Relaxed structures: Mg2Cd4SSe5

In Mg2Cd4SSe5, one Se atom in 10 (site 1 of 5) was replaced by Sb or Te. All runs used one cell of 24 atoms, in which the atoms and the lattice relaxed.

Mg2Cd4SSe5 (Pm), relaxed in r2SCAN (our DFT code):
{"group": "Pm", "cell": {"a": 7.37, "b": 4.266, "c": 10.44, "beta": 90.06}, "sites": [["Cd", "1a", 0.3305, 0, 0.3297], ["Cd", "1a", 0.6698, 0, 0.6736], ["Cd", "1b", 0.1647, 0.5, 0.6714], ["Cd", "1b", 0.5092, 0.5, 0.9937], ["Mg", "1a", 0.9906, 0, 0.9991], ["Mg", "1b", 0.8355, 0.5, 0.3323], ["S", "1a", 0.675, 0, 0.9181], ["Se", "1a", 0.3344, 0, 0.5842], ["Se", "1a", 0.99, 0, 0.2468], ["Se", "1b", 0.1598, 0.5, 0.9248], ["Se", "1b", 0.5084, 0.5, 0.2478], ["Se", "1b", 0.8322, 0.5, 0.5784]]}

Mg2Cd4SSe5 (Pm), relaxed in PBEsol (VASP):
{"group": "Pm", "cell": {"a": 7.327, "b": 4.246, "c": 10.381, "beta": 90.03}, "sites": [["Cd", "1a", 0.331, 0, 0.3293], ["Cd", "1a", 0.6685, 0, 0.6743], ["Cd", "1b", 0.165, 0.5, 0.6711], ["Cd", "1b", 0.5097, 0.5, 0.9939], ["Mg", "1a", 0.9905, 0, 0.9981], ["Mg", "1b", 0.8361, 0.5, 0.3332], ["S", "1a", 0.6732, 0, 0.9182], ["Se", "1a", 0.3341, 0, 0.5836], ["Se", "1a", 0.991, 0, 0.2467], ["Se", "1b", 0.1615, 0.5, 0.924], ["Se", "1b", 0.508, 0.5, 0.2476], ["Se", "1b", 0.8314, 0.5, 0.5802]]}

Mg2Cd4SSe5 (Pm), relaxed in LDA (our DFT code):
{"group": "Pm", "cell": {"a": 7.234, "b": 4.192, "c": 10.25, "beta": 90.04}, "sites": [["Cd", "1a", 0.3311, 0, 0.3291], ["Cd", "1a", 0.6679, 0, 0.6745], ["Cd", "1b", 0.1652, 0.5, 0.6707], ["Cd", "1b", 0.5099, 0.5, 0.9939], ["Mg", "1a", 0.9909, 0, 0.9978], ["Mg", "1b", 0.8361, 0.5, 0.3337], ["S", "1a", 0.6723, 0, 0.9182], ["Se", "1a", 0.334, 0, 0.5832], ["Se", "1a", 0.9915, 0, 0.2468], ["Se", "1b", 0.1624, 0.5, 0.9234], ["Se", "1b", 0.5076, 0.5, 0.2476], ["Se", "1b", 0.8311, 0.5, 0.5811]]}

Sb substituting for Se (site 1 of 5) in Mg2Cd4SSe5 (Pm), 1 in 10, spin-polarized, relaxed in r2SCAN (our DFT code):
24
Lattice="-7.4348 4.2779 0.0751 7.4348 4.2779 -0.0751 0.1069 -4.2779 -10.5308" pbc="T T T"
Cd 3.765 2.139 -10.517
Cd 3.709 -2.139 -10.441
Se -1.08 -2.139 -9.714
S 2.538 0.017 -9.676
Sb -1.033 2.139 -9.685
S -4.897 -0.017 -9.601
Cd 2.503 0.014 -7.111
Cd 2.503 4.264 -7.111
Cd -1.159 -2.139 -7.044
Cd -1.287 2.139 -6.953
Se -2.468 -0.051 -6.06
Se 1.27 2.139 -6.138
Se -2.468 4.329 -6.06
Se -6.119 2.139 -6.045
Mg 1.285 2.139 -3.586
Mg -6.164 2.139 -3.46
Cd 4.991 4.257 -3.479
Cd -2.444 4.299 -3.404
Se 0.123 0.022 -2.681
Se 0.123 4.256 -2.681
Se -3.747 2.139 -2.564
Se 3.664 2.139 -2.595
Mg 0.175 0.126 -0.11
Mg 0.175 4.152 -0.11

Sb substituting for Se (site 1 of 5) in Mg2Cd4SSe5 (Pm), 1 in 10, spin-polarized, relaxed in PBEsol (VASP):
24
Lattice="-7.3859 4.2377 0.0543 7.3859 4.2377 -0.0543 0.0769 -4.2377 -10.516" pbc="T T T"
Cd 3.701 2.119 -10.492
Cd 3.661 -2.119 -10.445
Se -1.126 -2.119 -9.676
Sb -1.082 2.119 -9.654
S -4.888 -0.015 -9.594
S 2.498 0.015 -9.648
Cd 2.489 0.009 -7.104
Cd -1.168 -2.119 -7.021
Cd -4.897 -0.009 -7.05
Cd -1.257 2.119 -6.955
Se -6.09 2.119 -6.063
Se 1.269 2.119 -6.134
Se -2.46 -0.039 -6.049
Se -2.46 4.277 -6.049
Mg 1.261 2.119 -3.593
Mg -6.137 2.119 -3.481
Cd 4.937 4.216 -3.464
Cd -2.449 4.259 -3.41
Se 0.093 0.022 -2.676
Se 0.093 4.216 -2.676
Se -3.735 2.119 -2.558
Se 3.62 2.119 -2.585
Mg 0.176 0.126 -0.112
Mg 0.176 4.112 -0.112

Sb substituting for Se (site 1 of 5) in Mg2Cd4SSe5 (Pm), 1 in 10, spin-polarized, relaxed in LDA (our DFT code) (doubtful):
24
Lattice="-7.3506 4.1467 0.0773 7.3506 4.1467 -0.0773 0.1102 -4.1467 -10.3895" pbc="T T T"
Cd 3.727 2.073 -10.378
Cd 3.673 -2.073 -10.34
Se -1.095 -2.073 -9.549
S -4.828 -0.019 -9.462
S 2.522 0.019 -9.54
Sb -1.091 2.073 -9.524
Cd -4.834 -0.01 -6.956
Cd 2.517 0.01 -7.033
Cd -1.131 -2.073 -6.931
Cd -1.207 2.073 -6.855
Se 1.289 2.073 -6.066
Se -2.427 -0.039 -5.965
Se -6.04 2.073 -5.983
Se -2.427 4.185 -5.965
Mg 1.256 2.073 -3.554
Mg -6.09 2.073 -3.43
Cd 4.923 4.121 -3.437
Cd -2.427 4.173 -3.36
Se 0.082 0.016 -2.642
Se 3.593 2.073 -2.572
Se 0.082 4.131 -2.642
Se -3.71 2.073 -2.513
Mg 0.188 0.099 -0.105
Mg 0.188 4.048 -0.105

Te substituting for Se (site 1 of 5) in Mg2Cd4SSe5 (Pm), 1 in 10, relaxed in r2SCAN (our DFT code):
24
Lattice="-7.4174 4.2969 0.0039 7.4174 4.2969 -0.0039 0.0055 -4.2969 -10.4956" pbc="T T T"
Cd 3.566 -2.148 -10.45
Cd 3.643 2.148 -10.443
Se -1.189 -2.148 -9.698
Te -1.18 2.148 -9.675
S -4.996 -0.007 -9.633
S 2.421 0.007 -9.637
Cd -4.963 0.008 -7.072
Cd 2.455 -0.008 -7.076
Cd -1.214 -2.148 -7.038
Cd -1.236 2.148 -6.888
Se -2.495 -0.028 -6.092
Se -6.166 2.148 -6.077
Se 1.276 2.148 -6.085
Se -2.495 4.325 -6.092
Mg 1.231 2.148 -3.533
Mg 1.226 6.445 -3.496
Cd -2.464 4.309 -3.431
Cd 4.953 4.285 -3.435
Se 0.082 0.014 -2.637
Se -3.771 2.148 -2.599
Se 3.622 2.148 -2.608
Se 0.082 4.283 -2.637
Mg 0.133 0.107 -0.053
Mg 0.133 4.19 -0.053

Te substituting for Se (site 1 of 5) in Mg2Cd4SSe5 (Pm), 1 in 10, relaxed in PBEsol (VASP):
24
Lattice="-7.3718 4.2735 0.0013 7.3718 4.2735 -0.0013 0.0018 -4.2735 -10.4377" pbc="T T T"
Cd 3.543 -2.137 -10.39
Cd 3.612 2.137 -10.386
Se -1.202 -2.137 -9.631
S -4.954 -0.007 -9.579
S 2.418 0.007 -9.581
Te -1.179 2.137 -9.619
Cd -1.211 -2.137 -6.991
Cd -4.926 0.009 -7.04
Cd 2.446 -0.009 -7.041
Cd -1.23 2.137 -6.855
Se -2.479 -0.026 -6.054
Se -6.125 2.137 -6.06
Se 1.271 2.137 -6.071
Se -2.479 4.299 -6.054
Mg 1.216 2.137 -3.524
Mg 1.212 6.41 -3.482
Cd -2.457 4.286 -3.411
Cd 4.915 4.262 -3.412
Se 0.069 0.015 -2.623
Se -3.747 2.137 -2.583
Se 3.599 2.137 -2.587
Se 0.069 4.259 -2.623
Mg 0.136 0.112 -0.045
Mg 0.136 4.162 -0.045

Te substituting for Se (site 1 of 5) in Mg2Cd4SSe5 (Pm), 1 in 10, relaxed in LDA (our DFT code):
24
Lattice="-7.2773 4.219 0.0009 7.2773 4.219 -0.0009 0.0013 -4.219 -10.3067" pbc="T T T"
Cd 3.495 -2.11 -10.26
Cd 3.564 2.11 -10.253
Se -1.195 -2.11 -9.502
S -4.885 -0.007 -9.459
S 2.392 0.007 -9.46
Te -1.168 2.11 -9.491
Cd -4.858 0.01 -6.956
Cd 2.419 -0.01 -6.957
Cd -1.198 -2.11 -6.899
Cd -1.213 2.11 -6.761
Se -2.447 -0.025 -5.975
Se -6.045 2.11 -5.994
Se 1.26 2.11 -6.004
Se -2.447 4.244 -5.975
Mg 1.2 2.11 -3.485
Cd -2.427 4.231 -3.367
Cd 4.85 4.207 -3.368
Mg 1.196 6.329 -3.444
Se 0.063 0.014 -2.593
Se 3.555 2.11 -2.553
Se 0.063 4.205 -2.593
Se -3.696 2.11 -2.548
Mg 0.131 0.111 -0.043
Mg 0.131 4.109 -0.043
